Relaxed structures: Mg3CuO4

In Mg3CuO4, every Cu atom was replaced by Mn or Co. Each began in the structure of Mg3CuO4, and the atoms and the lattice relaxed within its symmetry.

Mg3CuO4 (Cmmm), spin-polarized, unstable to distortion according to a learned potential, relaxed in PBEsol:
{"group": "Cmmm", "cell": {"a": 6.03, "b": 8.24, "c": 3.018}, "sites": [["Cu", "2a", 0, 0, 0], ["Mg", "2b", 0, 0.5, 0], ["Mg", "4f", 0.25, 0.25, 0.5], ["O", "4h", 0.2355, 0.5, 0.5], ["O", "4i", 0, 0.2441, 0]]}

Mg3MnO4 (Cmmm), spin-polarized, not the ground state, relaxed in PBEsol:
{"group": "Cmmm", "cell": {"a": 6.043, "b": 8.531, "c": 3.02}, "sites": [["Mg", "2b", 0, 0.5, 0], ["Mg", "4f", 0.25, 0.25, 0.5], ["Mn", "2a", 0, 0, 0], ["O", "4h", 0.2407, 0.5, 0.5], ["O", "4i", 0, 0.2543, 0]]}

Mg3CoO4 (Cmmm), spin-polarized, relaxed in PBEsol:
{"group": "Cmmm", "cell": {"a": 5.944, "b": 8.468, "c": 2.949}, "sites": [["Co", "2a", 0, 0, 0], ["Mg", "2b", 0, 0.5, 0], ["Mg", "4f", 0.25, 0.25, 0.5], ["O", "4h", 0.2474, 0.5, 0.5], ["O", "4i", 0, 0.2537, 0]]}

Mg3MnO4 (Cmmm), held on the lattice of Mg3CuO4, spin-polarized, relaxed in r2SCAN:
{"group": "Cmmm", "cell": {"a": 6.068, "b": 8.169, "c": 3.023}, "sites": [["Mg", "2b", 0, 0.5, 0], ["Mg", "4f", 0.25, 0.25, 0.5], ["Mn", "2a", 0, 0, 0], ["O", "4h", 0.238, 0.5, 0.5], ["O", "4i", 0, 0.2539, 0]]}

Mg3MnO4 (Cmmm), held on the lattice of Mg3CuO4, spin-polarized, relaxed in PBEsol:
{"group": "Cmmm", "cell": {"a": 6.03, "b": 8.24, "c": 3.018}, "sites": [["Mg", "2b", 0, 0.5, 0], ["Mg", "4f", 0.25, 0.25, 0.5], ["Mn", "2a", 0, 0, 0], ["O", "4h", 0.2389, 0.5, 0.5], ["O", "4i", 0, 0.2534, 0]]}
